Relaxed structures from a DFT study of interstitial H in HfO2 (P21/c)

They can include metastable forms, forms that only their symmetry keeps from distorting, and reference structures, such as a clean host or a free molecule. Many lattices were held, and may come from another functional.

A supercell with the defect (1 H, 24 Hf and 48 O atoms, charge +1), relaxed in r2SCAN:
73
Lattice="5.95 -5.1583 -5.2013 5.95 5.1583 -5.2013 9.3195 0 5.1823" pbc="T T T"
Hf 12.629 0.258 -8.884
O 11.176 1.355 -7.899
O 11.731 -1.317 -7.704
O 13.501 0.828 -7.01
O 8.417 0.839 -6.948
Hf 10.132 -0.23 -6.709
Hf 15.259 -0.183 -6.672
Hf 7.263 -2.8 -6.282
Hf 7.273 2.385 -6.274
O 14.097 -1.738 -6.092
O 8.986 -1.743 -6.013
O 9.016 3.416 -6.031
O 10.793 1.243 -5.307
O 15.877 1.251 -5.311
O 11.289 -1.257 -5.103
O 6.203 -1.245 -5.095
O 16.38 -1.239 -5.101
O 6.184 3.93 -5.093
O 8.002 -3.477 -4.383
O 13.091 1.725 -4.399
O 7.992 1.797 -4.333
Hf 9.79 2.705 -4.161
Hf 9.722 -2.353 -4.122
Hf 14.823 -2.374 -4.141
Hf 14.815 2.793 -4.124
Hf 6.841 0.221 -3.682
Hf 11.956 0.192 -3.684
Hf 17.023 0.216 -3.68
O 8.622 4.451 -3.571
O 13.674 -0.852 -3.444
O 8.565 -0.839 -3.437
O 18.751 -0.843 -3.427
O 10.334 -3.846 -2.72
O 5.27 1.34 -2.706
O 10.376 1.302 -2.719
O 15.457 1.334 -2.718
O 5.778 -1.324 -2.507
O 10.863 -1.344 -2.506
O 15.96 -1.337 -2.509
O 10.802 3.815 -2.513
O 12.642 -4.311 -1.799
O 2.475 0.845 -1.78
O 7.56 0.83 -1.777
O 12.672 0.849 -1.797
Hf 4.213 -0.216 -1.542
Hf 9.293 -0.217 -1.527
Hf 14.402 -0.209 -1.535
Hf 6.429 -2.787 -1.089
Hf 11.502 -2.785 -1.089
Hf 6.409 2.36 -1.091
Hf 11.496 2.359 -1.1
O 8.146 -1.745 -0.835
O 13.218 -1.72 -0.84
O 13.21 3.43 -0.836
O 14.99 -3.894 -0.115
O 4.822 1.231 -0.102
O 9.926 1.252 -0.125
O 15.034 1.257 -0.119
O 5.356 -1.257 0.1
O 10.427 -1.248 0.099
O 12.219 -3.418 0.81
O 7.135 1.738 0.799
O 12.217 1.736 0.8
Hf 13.93 -2.331 1.055
Hf 13.94 2.783 1.055
H 3.037 0.071 1.156
Hf 5.988 0.216 1.508
Hf 11.057 0.219 1.507
O 7.696 -0.854 1.771
O 12.788 -0.827 1.755
O 9.488 1.333 2.481
O 9.996 -1.326 2.7
Hf 8.419 -0.216 3.661

A supercell with the defect (1 H, 48 Hf and 96 O atoms, charge +1), relaxed in r2SCAN:
145
Lattice="-4.2297 10.3166 -5.1886 -4.2297 -10.3166 -5.1886 -6.8102 0 10.3962" pbc="T T T"
Hf -7.732 0.261 -8.86
O -8.63 -1.31 -7.682
O -6.842 -4.318 -6.959
O -6.857 0.839 -6.987
Hf -10.229 -0.22 -6.682
Hf -8.002 -2.793 -6.271
Hf -7.997 2.373 -6.255
O -6.261 -1.731 -6.073
O -6.275 3.431 -6
O -4.503 -9.051 -5.284
O -4.478 -3.906 -5.305
O -9.565 1.246 -5.289
O -4.479 1.255 -5.288
O -4.462 6.414 -5.29
O -9.071 -1.252 -5.085
O -7.271 -3.414 -4.38
O -7.263 1.73 -4.372
O -7.275 6.887 -4.366
Hf -5.577 -7.489 -4.113
Hf -10.636 -2.373 -4.105
Hf -5.543 -2.37 -4.117
Hf -5.547 2.808 -4.1
Hf -5.56 7.944 -4.113
Hf -8.44 -4.935 -3.672
Hf -3.345 -4.943 -3.671
Hf -8.424 0.212 -3.675
Hf -3.338 0.218 -3.659
Hf -8.437 5.37 -3.662
Hf -3.339 5.379 -3.665
O -6.714 -5.985 -3.411
O -11.794 -0.85 -3.413
O -6.696 -0.844 -3.43
O -6.71 4.313 -3.403
O -4.953 -8.959 -2.691
O -10.002 -3.831 -2.69
O -4.91 -3.821 -2.706
O -9.994 1.324 -2.694
O -4.907 1.339 -2.697
O -4.909 6.501 -2.694
O -4.416 -6.482 -2.482
O -9.489 -1.336 -2.49
O -4.41 -1.329 -2.485
O -9.498 3.822 -2.472
O -4.409 3.84 -2.485
O -7.698 -4.305 -1.778
O -2.611 -4.309 -1.775
O -12.783 0.844 -1.767
O -7.7 0.844 -1.775
O -2.614 0.85 -1.768
O -7.706 6.006 -1.767
Hf -5.977 -5.371 -1.507
Hf -11.051 -0.222 -1.532
Hf -5.973 -0.212 -1.515
Hf -5.984 4.945 -1.507
Hf -8.842 -2.791 -1.08
Hf -3.777 -2.794 -1.078
Hf -8.861 2.357 -1.068
Hf -3.782 2.369 -1.075
Hf -8.87 7.518 -1.067
O -7.139 -6.887 -0.811
O -12.206 -1.742 -0.811
O -7.131 -1.73 -0.814
O -2.049 -1.737 -0.819
O -7.143 3.425 -0.808
O -2.056 3.433 -0.822
O -7.143 8.577 -0.811
O -10.428 -3.909 -0.094
O -5.34 -3.911 -0.102
O -10.446 1.23 -0.088
O -5.344 1.247 -0.103
O -10.431 6.403 -0.09
O -5.34 6.408 -0.101
O -9.93 -6.405 0.116
O -4.84 -6.41 0.117
O -9.917 -1.256 0.117
O -4.84 -1.25 0.115
O -9.934 3.904 0.127
O -4.847 3.911 0.112
O -8.131 -8.587 0.827
O -8.13 -3.436 0.821
O -13.208 1.673 0.828
O -8.136 1.724 0.828
O -3.055 1.742 0.826
O -8.133 6.885 0.834
O -13.226 -3.363 0.882
Hf -6.402 -7.532 1.085
Hf -11.429 -2.453 1.056
Hf -6.403 -2.369 1.088
Hf -11.496 2.811 1.097
Hf -6.406 2.791 1.087
H -12.238 0.071 1.166
Hf -9.267 -4.966 1.534
Hf -9.277 0.21 1.531
Hf -4.206 0.214 1.522
Hf -9.293 5.375 1.536
O -12.598 -0.705 1.649
O -7.561 -6.021 1.798
O -7.575 -0.862 1.795
O -2.469 -0.839 1.78
O -12.667 4.3 1.802
O -7.574 4.304 1.794
O -10.84 -3.854 2.496
O -5.774 -3.833 2.498
O -10.879 1.316 2.499
O -5.776 1.327 2.496
O -10.858 6.487 2.506
O -10.356 -6.502 2.717
O -10.422 -1.344 2.708
O -5.274 -1.333 2.712
O -10.364 3.823 2.719
O -5.269 3.827 2.705
O -10.359 8.983 2.721
O -8.554 -4.312 3.427
O -8.576 0.839 3.429
O -3.483 0.841 3.426
O -8.566 6.002 3.448
Hf -11.924 -5.377 3.688
Hf -6.831 -5.378 3.692
Hf -11.912 -0.177 3.747
Hf -6.836 -0.217 3.69
Hf -6.837 4.934 3.676
Hf -11.925 4.95 3.696
Hf -9.719 -7.96 4.125
Hf -9.719 -2.798 4.125
Hf -9.714 2.373 4.131
Hf -4.634 2.365 4.12
Hf -9.716 7.536 4.129
O -8.008 -6.887 4.399
O -8.008 -1.727 4.388
O -7.993 3.418 4.382
O -6.202 1.249 5.098
O -10.792 -6.409 5.315
O -5.707 -1.251 5.31
O -10.793 -1.238 5.318
O -10.788 3.914 5.318
O -10.801 9.089 5.316
O -8.994 -3.43 6.02
O -8.994 1.737 6.029
Hf -7.269 -2.369 6.284
Hf -7.263 2.791 6.285
Hf -5.062 0.213 6.716
O -8.429 -0.85 6.987
O -8.418 4.327 6.969
O -6.629 1.325 7.7
Hf -7.705 -0.218 8.873

A supercell with the defect (1 H, 24 Hf and 48 O atoms, charge +1), relaxed in HSE06:
73
Lattice="5.9533 -5.1465 -5.1997 5.9533 5.1465 -5.1997 9.3196 0 5.1751" pbc="T T T"
Hf 12.636 0.257 -8.883
O 11.187 1.35 -7.901
O 11.729 -1.312 -7.703
O 13.513 0.838 -7.025
O 8.43 0.85 -6.962
Hf 10.135 -0.231 -6.712
Hf 15.263 -0.182 -6.675
Hf 7.269 -2.794 -6.28
Hf 7.278 2.378 -6.272
O 14.093 -1.721 -6.081
O 8.98 -1.725 -5.999
O 9.012 3.421 -6.017
O 10.804 1.242 -5.311
O 15.889 1.25 -5.317
O 11.285 -1.256 -5.104
O 6.198 -1.244 -5.094
O 16.377 -1.237 -5.103
O 6.179 3.919 -5.09
O 8.016 -3.486 -4.399
O 13.104 1.706 -4.416
O 8.005 1.777 -4.351
Hf 9.794 2.698 -4.167
Hf 14.825 -2.369 -4.147
Hf 9.724 -2.349 -4.126
Hf 14.818 2.787 -4.13
Hf 6.844 0.22 -3.681
Hf 11.961 0.191 -3.685
Hf 17.03 0.215 -3.683
O 8.619 4.433 -3.562
O 8.558 -0.853 -3.424
O 13.668 -0.864 -3.434
O 18.747 -0.856 -3.419
O 10.344 -3.84 -2.725
O 5.279 1.335 -2.709
O 10.387 1.297 -2.725
O 15.469 1.329 -2.726
O 5.771 -1.319 -2.507
O 10.858 -1.34 -2.508
O 15.957 -1.332 -2.513
O 10.796 3.807 -2.514
O 12.654 -4.288 -1.818
O 7.572 0.843 -1.795
O 2.485 0.858 -1.796
O 12.683 0.861 -1.817
Hf 4.212 -0.215 -1.546
Hf 9.294 -0.218 -1.533
Hf 14.403 -0.209 -1.543
Hf 6.432 -2.781 -1.091
Hf 11.506 -2.779 -1.092
Hf 6.411 2.354 -1.091
Hf 11.5 2.352 -1.103
O 8.138 -1.728 -0.825
O 13.211 -1.702 -0.832
O 13.204 3.436 -0.828
O 15.001 -3.884 -0.123
O 4.831 1.23 -0.107
O 9.936 1.251 -0.132
O 15.045 1.256 -0.128
O 5.35 -1.257 0.098
O 10.421 -1.247 0.096
O 12.23 -3.425 0.789
O 7.145 1.72 0.782
O 12.229 1.717 0.779
Hf 13.93 -2.325 1.046
Hf 13.941 2.776 1.046
H 3.027 0.061 1.161
Hf 5.989 0.215 1.505
Hf 11.059 0.218 1.501
O 7.687 -0.866 1.78
O 12.779 -0.841 1.763
O 9.496 1.328 2.472
O 9.988 -1.321 2.695
Hf 8.417 -0.216 3.652

A supercell with the defect (1 H, 24 Hf and 48 O atoms, charge +1), relaxed in PBEsol:
73
Lattice="5.9388 -5.1564 -5.1834 5.9388 5.1564 -5.1834 9.2859 0 5.1461" pbc="T T T"
Hf 12.597 0.255 -8.855
O 11.147 1.355 -7.867
O 11.708 -1.323 -7.689
O 13.461 0.81 -6.98
O 8.392 0.821 -6.912
Hf 10.115 -0.236 -6.691
Hf 15.225 -0.191 -6.663
Hf 7.244 -2.807 -6.262
Hf 7.252 2.376 -6.254
O 14.07 -1.754 -6.093
O 8.973 -1.76 -6.011
O 9.003 3.394 -6.031
O 10.763 1.239 -5.288
O 15.831 1.246 -5.297
O 11.267 -1.255 -5.101
O 6.198 -1.246 -5.087
O 16.345 -1.239 -5.106
O 6.177 3.928 -5.085
O 7.986 -3.473 -4.362
O 13.049 1.743 -4.379
O 7.963 1.813 -4.309
Hf 9.766 2.715 -4.155
Hf 14.789 -2.367 -4.141
Hf 9.706 -2.346 -4.116
Hf 14.782 2.797 -4.125
Hf 6.82 0.225 -3.673
Hf 11.918 0.199 -3.681
Hf 16.972 0.22 -3.684
O 8.61 4.469 -3.579
O 13.645 -0.834 -3.46
O 18.709 -0.825 -3.45
O 8.55 -0.825 -3.447
O 10.303 -3.84 -2.711
O 5.252 1.339 -2.693
O 10.341 1.305 -2.712
O 15.409 1.335 -2.717
O 5.769 -1.328 -2.511
O 10.839 -1.344 -2.516
O 15.921 -1.341 -2.526
O 10.778 3.813 -2.524
O 12.599 -4.329 -1.791
O 2.462 0.825 -1.761
O 7.533 0.813 -1.765
O 12.627 0.83 -1.79
Hf 4.207 -0.223 -1.541
Hf 9.273 -0.223 -1.533
Hf 14.365 -0.217 -1.548
Hf 6.405 -2.793 -1.093
Hf 11.463 -2.791 -1.098
Hf 6.387 2.352 -1.093
Hf 11.457 2.352 -1.109
O 8.131 -1.763 -0.858
O 13.188 -1.738 -0.869
O 13.181 3.409 -0.865
O 14.941 -3.895 -0.127
O 4.803 1.228 -0.101
O 9.891 1.247 -0.129
O 14.983 1.251 -0.13
O 5.344 -1.254 0.082
O 10.401 -1.247 0.076
O 12.174 -3.401 0.805
O 7.105 1.753 0.802
O 12.171 1.752 0.796
Hf 13.893 -2.327 1.031
Hf 13.902 2.785 1.032
H 3.015 0.129 1.14
Hf 5.963 0.22 1.493
Hf 11.017 0.223 1.485
O 7.68 -0.837 1.736
O 12.756 -0.811 1.714
O 9.452 1.333 2.465
O 9.968 -1.329 2.665
Hf 8.395 -0.223 3.631
